Trigonal Ga6NP4As from first principles

This crystal was built from In6NP4As (R3; itself made from InP by substitution) by replacing In by Ga.

Method
Structure relaxed by r2SCAN in our DFT code. Relaxed separately: the hybrid HSE06 (our DFT code) and PBEsol (our DFT code).

Computing times, on virtual CPUs of a shared AMD EPYC server
Method | k-points | One run
r2SCAN (our DFT code) | 4×4×4 | 59 s on 1 CPU
r2SCAN (VASP) | 4×4×4 | not given
PBEsol (our DFT code) | 4×4×4 | 34 s on 1 CPU
r2SCAN+D3(BJ)-ATM (our DFT code) | 4×4×4 | 35 s on 1 CPU
SCAN+rVV10 (VASP) | 4×4×4 | not given
B3PW91 (VASP) | 2×2×2 | not given
HSE06 (our DFT code) | 3×3×3 | 1.7 min on 1 CPU
One run is the wall time to compute the 12-atom cell from scratch, at fixed geometry with those k-points, plus any analysis of its bands, orbitals and charges, which differs between methods. Semilocal runs correct the energies, forces and stresses of HSE06 (our DFT code) for a coarse k-mesh, and a single run's time leaves them out.

The formation energy's elemental references include orthorhombic P. The HSE06 k-mesh is coarse, which can put its gap about 0.1 eV off.

Structure
The crystal is trigonal (R3). Its primitive cell in POSCAR format:
Ga6NP4As
1.0
3.2484 1.8755 6.1787
-3.2484 1.8755 6.1787
0 -3.7509 6.1787
N P As Ga
1 4 1 6
Direct
0.6255 0.6255 0.6255
0.4675 0.1273 0.7791
0.1273 0.7791 0.4675
0.2862 0.2862 0.2862
0.7791 0.4675 0.1273
0.9644 0.9644 0.9644
0.8363 0.8363 0.8363
0.3814 0.963 0.6455
0.5146 0.5146 0.5146
0.963 0.6455 0.3814
0.1593 0.1593 0.1593
0.6455 0.3814 0.963

Properties
Property | Method and value
Band gap (eV) | r2SCAN gives 0.70, HSE06 gives 1.12, PBEsol gives 0.30
Formation energy (eV/atom) | r2SCAN gives −0.433, HSE06 gives −0.412, PBEsol gives −0.334
Volume per atom (Å³) | r2SCAN gives 18.82, HSE06 gives 18.91, PBEsol gives 18.68
Harmonic-mean electron mass (m_e) | r2SCAN gives 0.112, HSE06 gives 0.129, PBEsol gives 0.073

In r2SCAN the gap is nearly direct. The hybrid B3PW91 in the program VASP disagrees on the band gap, giving 1.58 eV. The tight-binding model GFN1-xTB disagrees on the volume per atom, giving 20.97 Å³.

Stability
At 0 K, the machine-learned potential PET-OMAD-S finds no imaginary vibration at the zone centre.